Relaxed structures: In4NAs2Sb

A uniaxial stress strained In4NAs2Sb along [0001]. Positive strain is tensile. Indices refer to the conventional cell of the ordered crystal (R3m). The atoms and the rest of the lattice relaxed, so that the only stress is the imposed one.

In4NAs2Sb (R3m), -1% uniaxial strain along [0001], relaxed in r2SCAN (VASP):
{"group": "R3m", "cell": {"a": 4.204, "c": 41.493}, "sites": [["As", "3a", 0, 0, 0.5079], ["As", "3a", 0, 0, 0.9917], ["In", "3a", 0, 0, 0.1981], ["In", "3a", 0, 0, 0.4457], ["In", "3a", 0, 0, 0.6804], ["In", "3a", 0, 0, 0.9278], ["N", "3a", 0, 0, 0.25], ["Sb", "3a", 0, 0, 0.7484]]}

In4NAs2Sb (R3m), -1% uniaxial strain along [0001], relaxed in PBEsol (VASP):
{"group": "R3m", "cell": {"a": 4.179, "c": 41.435}, "sites": [["As", "3a", 0, 0, 0.508], ["As", "3a", 0, 0, 0.9915], ["In", "3a", 0, 0, 0.1984], ["In", "3a", 0, 0, 0.4459], ["In", "3a", 0, 0, 0.6804], ["In", "3a", 0, 0, 0.9276], ["N", "3a", 0, 0, 0.2502], ["Sb", "3a", 0, 0, 0.7481]]}

In4NAs2Sb (R3m), -2% uniaxial strain along [0001], relaxed in r2SCAN (VASP):
{"group": "R3m", "cell": {"a": 4.218, "c": 41.074}, "sites": [["As", "3a", 0, 0, 0.5081], ["As", "3a", 0, 0, 0.9919], ["In", "3a", 0, 0, 0.1979], ["In", "3a", 0, 0, 0.4454], ["In", "3a", 0, 0, 0.6803], ["In", "3a", 0, 0, 0.9277], ["N", "3a", 0, 0, 0.2502], ["Sb", "3a", 0, 0, 0.7485]]}

In4NAs2Sb (R3m), -2% uniaxial strain along [0001], relaxed in PBEsol (VASP):
{"group": "R3m", "cell": {"a": 4.192, "c": 41.017}, "sites": [["As", "3a", 0, 0, 0.5081], ["As", "3a", 0, 0, 0.9917], ["In", "3a", 0, 0, 0.1982], ["In", "3a", 0, 0, 0.4456], ["In", "3a", 0, 0, 0.6802], ["In", "3a", 0, 0, 0.9275], ["N", "3a", 0, 0, 0.2504], ["Sb", "3a", 0, 0, 0.7482]]}

In4NAs2Sb (R3m), -3% uniaxial strain along [0001], relaxed in r2SCAN (VASP):
{"group": "R3m", "cell": {"a": 4.232, "c": 40.655}, "sites": [["As", "3a", 0, 0, 0.5083], ["As", "3a", 0, 0, 0.9921], ["In", "3a", 0, 0, 0.1977], ["In", "3a", 0, 0, 0.4451], ["In", "3a", 0, 0, 0.6801], ["In", "3a", 0, 0, 0.9276], ["N", "3a", 0, 0, 0.2504], ["Sb", "3a", 0, 0, 0.7487]]}

In4NAs2Sb (R3m), -3% uniaxial strain along [0001], relaxed in PBEsol (VASP):
{"group": "R3m", "cell": {"a": 4.207, "c": 40.598}, "sites": [["As", "3a", 0, 0, 0.5083], ["As", "3a", 0, 0, 0.9919], ["In", "3a", 0, 0, 0.198], ["In", "3a", 0, 0, 0.4453], ["In", "3a", 0, 0, 0.68], ["In", "3a", 0, 0, 0.9274], ["N", "3a", 0, 0, 0.2507], ["Sb", "3a", 0, 0, 0.7484]]}

In4NAs2Sb (R3m), -3% uniaxial strain along [0001], other dimensions held, relaxed in r2SCAN (VASP):
{"group": "R3m", "cell": {"a": 4.192, "c": 40.655}, "sites": [["As", "3a", 0, 0, 0.5082], ["As", "3a", 0, 0, 0.9918], ["In", "3a", 0, 0, 0.1979], ["In", "3a", 0, 0, 0.4453], ["In", "3a", 0, 0, 0.6801], ["In", "3a", 0, 0, 0.9276], ["N", "3a", 0, 0, 0.2506], ["Sb", "3a", 0, 0, 0.7484]]}

In4NAs2Sb (R3m), -3% uniaxial strain along [0001], other dimensions held, relaxed in PBEsol (VASP):
{"group": "R3m", "cell": {"a": 4.167, "c": 40.598}, "sites": [["As", "3a", 0, 0, 0.0084], ["As", "3a", 0, 0, 0.4918], ["In", "3a", 0, 0, 0.0727], ["In", "3a", 0, 0, 0.3199], ["In", "3a", 0, 0, 0.5544], ["In", "3a", 0, 0, 0.8017], ["N", "3a", 0, 0, 0.7492], ["Sb", "3a", 0, 0, 0.2519]]}
